Au5Pb2O6 (P-31m)

This crystal was derived from Ag5Pb2O6 (P31m) by replacing Ag by Au.

VASP relaxed the cell in PBE, with PBE PAW potentials (O, Au, Pb_d), a 520 eV cutoff, Gaussian smearing of 0.1 eV. A copy was also relaxed with the machine-learned potential SevenNet-0.

Computing times, on virtual CPUs of a shared server
Method | k-points | One run
PBE (VASP) | 6×6×5 | 3.4 min on 2 CPUs
r2SCAN (VASP) | 6×6×5 | 2.2 min on 6 CPUs
SevenNet-0 | n/a | under 1 s on 1 CPU
One run is the wall time to compute the 13-atom cell from scratch, at fixed geometry with those k-points, plus any analysis of its bands, orbitals and charges, which differs between methods.

A machine-learned potential finds that this structure, once disturbed, distorts and gains at least 41 meV per atom. The density of states is a broadened average over interpolated bands, and can be 20% or more from the value at the Fermi level itself.

The crystal is trigonal (P-31m). Its primitive cell in fractional coordinates:
a, b, c = 6.159, 6.159, 6.394 Å; α, β, γ = 90°, 90°, 120°
O 0 0.6238 0.2176
O 0.3762 0 0.8196
O 0.6238 0 0.2176
O 0.3762 0.3762 0.2176
O 0 0.3762 0.8196
O 0.6238 0.6238 0.8196
Au 0.5 0 0.5186
Au 0 0 0.2921
Au 0.5 0.5 0.5186
Au 0 0.5 0.5186
Au 0 0 0.7451
Pb 0.3333 0.6667 0.0186
Pb 0.6667 0.3333 0.0186

Property | PBE | SevenNet-0
Formation energy (eV/atom) | −0.300 | −0.339
Volume per atom (Å³) | 16.16 | 16.53
Density of states within 0.4 eV of E_F (states/eV per atom) | 0.30 | n/a

It has no band gap in PBE, and the states at the Fermi level are mainly Au d and O p. Local-orbital LDA in the program SIESTA disagrees on the formation energy, giving −0.474 eV/atom.

At 0 K, SevenNet-0 finds almost no stiffness against one strain.